Sc2Sn (P63/mmc)

Sc2Sn was derived from Ti2Sn (P63/mmc) by replacing Ti by Sc.

How was it computed?
Our DFT code relaxed the cell in r2SCAN, with our DFT code's soft PAW datasets, plane waves to 500 eV, Gaussian smearing of 0.1 eV. A copy was also relaxed with the hybrid HSE06 (our DFT code).

Computing times, on virtual CPUs of a shared AMD EPYC server
Method | k-points | One run
r2SCAN (our DFT code) | 9×9×6 | 37 s on 1 CPU
MS0 (VASP) | 9×9×6 | not given
r2SCAN+SOC (our DFT code) | 9×9×6 | 70 s on 1 CPU
HSE06 (our DFT code) | 7×7×5 | 41 s on 4 CPUs
HISS (our DFT code) | 7×7×5 | 44 s on 4 CPUs
One run is the wall time to compute the 6-atom cell from scratch, at fixed geometry with those k-points, plus any analysis of its bands, orbitals and charges, which differs between methods.

The plasma energy is the unscreened one, from the bands' slopes on the Fermi surface, which was sampled on a fine grid of its own, and not on the k-mesh. It is not the plasmon's energy, which is shifted by transitions between bands. Among metals that have been measured, Drude fits to optical data mostly come within 10% of such values for simple and noble metals. They are up to about 40% lower for transition metals and their compounds, and lower still for strongly correlated ones. The mean over directions is a root mean square, and can be far from the value in any one direction: here the values in the basal plane and along c differ by a factor of up to 1.8. The product ρλ of resistivity and mean free path follows from the Fermi surface alone, which was sampled on a fine grid of its own, and not on the k-mesh. It assumes one mean free path λ for all electrons, and gives neither ρ nor λ by itself. The smaller it is, the less resistivity a thin film's or wire's surfaces add. As a guide to real films it is rough: among metals that have been measured, fits to resistivity against thickness match it for some, and are larger for most, at times tenfold. The mean over directions is a harmonic one, and can be far from the value in any one direction: here the values in the basal plane and along c differ by a factor of up to 3.0. HSE06 tends to make a metal's bands too wide and its moments too large, so a GGA is often nearer to measurement.

Where are the atoms?
data_Sc2Sn
_symmetry_space_group_name_H-M 'P63/mmc'
_symmetry_Int_Tables_number 194
_cell_length_a 5.028
_cell_length_b 5.028
_cell_length_c 6.18
_cell_angle_alpha 90
_cell_angle_beta 90
_cell_angle_gamma 120
loop_
_atom_site_label
_atom_site_fract_x
_atom_site_fract_y
_atom_site_fract_z
Sc1 0 0 0
Sc2 0.3333 0.6667 0.25
Sn1 0.6667 0.3333 0.25

What is known of its stability?
At 0 K, PBEsol in our DFT code finds an imaginary vibration in a supercell of 108 atoms, which may only come from too few k-points, though HSE06 finds no imaginary vibration at the zone centre.

What does the calculation predict?
Property | Method and value
Formation energy (eV/atom) | r2SCAN gives −0.618, HSE06 gives −0.592
Volume per atom (Å³) | r2SCAN gives 22.55, HSE06 gives 22.52
Drude plasma energy (mean over directions), in eV | r2SCAN gives 3.29
Resistivity times mean free path, ρλ (mean over directions), in 10⁻¹⁶ Ω m² | r2SCAN gives 12.3

It has no band gap in r2SCAN, and the states at the Fermi level are mainly Sc d. It has none in HSE06 or HISS either.